Relaxed structures: Ba3CaRu2O9

One point defect at a time was put into Ba3CaRu2O9: Ru vacancy; Ba vacancy (site 1 of 2); Ba vacancy (site 2 of 2). The perfect cell has 30 atoms. Its lattice was held, and the atoms relaxed.

Ba3CaRu2O9 (P-3m1), relaxed in PBEsol (Quantum ESPRESSO):
{"group": "P-3m1", "cell": {"a": 5.756, "c": 7.08}, "sites": [["Ba", "1a", 0, 0, 0], ["Ba", "2d", "1/3", "2/3", 0.6619], ["Ca", "1b", 0, 0, 0.5], ["O", "3e", 0, 0.5, 0], ["O", "6i", 0.1793, 0.3585, 0.3125], ["Ru", "2d", "1/3", "2/3", 0.1534]]}

A neutral Ru vacancy in Ba3CaRu2O9 (P-3m1), 30-atom cell, relaxed in PBEsol (Quantum ESPRESSO):
29
Lattice="5.7562 0 0 -2.8781 4.985 0 0 0 14.1599" pbc="T T T"
Ba 0 0 0.246
O 0 1.682 2.289
Ba 2.878 1.662 2.275
O -1.421 4.144 2.289
O 1.421 4.144 2.289
Ca 0 0 3.689
Ba 0 3.323 4.345
O 1.564 0.903 4.98
O 4.192 0.903 4.98
O 2.878 3.179 4.98
Ru 2.878 1.662 6.06
Ba 0 0 7.109
O 2.878 0.003 7.129
O 1.442 2.491 7.129
O 4.315 2.491 7.129
Ru 0 3.323 8.177
O 0 1.793 9.273
O -1.326 4.089 9.273
O 1.326 4.089 9.273
Ba 2.878 1.662 9.538
Ca 0 0 10.615
O 1.573 0.908 11.834
O 4.183 0.908 11.834
O 2.878 3.169 11.834
Ba 0 3.323 11.93
Ru 2.878 1.662 13.038
O 2.878 0.119 13.977
O 1.542 2.433 13.977
O 4.214 2.433 13.977

A neutral Ba vacancy (site 1 of 2) in Ba3CaRu2O9 (P-3m1), 30-atom cell, relaxed in PBEsol (Quantum ESPRESSO):
29
Lattice="5.7562 0 0 -2.8781 4.985 0 0 0 14.1599" pbc="T T T"
Ba 0 0 0.068
Ru 0 3.323 1.096
O 0 1.813 2.15
O -1.308 4.079 2.15
O 1.308 4.079 2.15
Ca 0 0 3.465
Ba 0 3.323 4.535
O 1.527 0.881 4.949
O 4.23 0.881 4.949
O 2.878 3.222 4.949
Ru 2.878 1.662 5.981
Ba 0 0 7.086
O 2.878 0.003 7.101
O 1.441 2.491 7.101
O 4.315 2.491 7.101
Ru 0 3.323 8.18
O 0 1.788 9.298
O -1.329 4.091 9.298
O 1.329 4.091 9.298
Ba 2.878 1.662 9.495
Ca 0 0 10.647
Ba 0 3.323 11.799
O 1.553 0.897 11.957
O 4.203 0.897 11.957
O 2.878 3.191 11.957
Ru 2.878 1.662 13.098
O -1.421 2.503 14.118
O 1.421 2.503 14.118
O 0 4.964 14.118

A neutral Ba vacancy (site 2 of 2) in Ba3CaRu2O9 (P-3m1), 30-atom cell, relaxed in PBEsol (Quantum ESPRESSO):
{"group": "P-3m1", "cell": {"a": 5.756, "c": 14.16}, "sites": [["Ba", "1b", 0, 0, 0.5], ["Ba", "2d", "1/3", "2/3", 0.3272], ["Ba", "2d", "1/3", "2/3", 0.8412], ["Ca", "2c", 0, 0, 0.2415], ["O", "3e", 0, 0.5, 0], ["O", "3f", 0, 0.5, 0.5], ["O", "6i", 0.1789, 0.3578, 0.6562], ["O", "6i", 0.1845, 0.3689, 0.157], ["Ru", "2d", "1/3", "2/3", 0.0756], ["Ru", "2d", "1/3", "2/3", 0.5782]]}
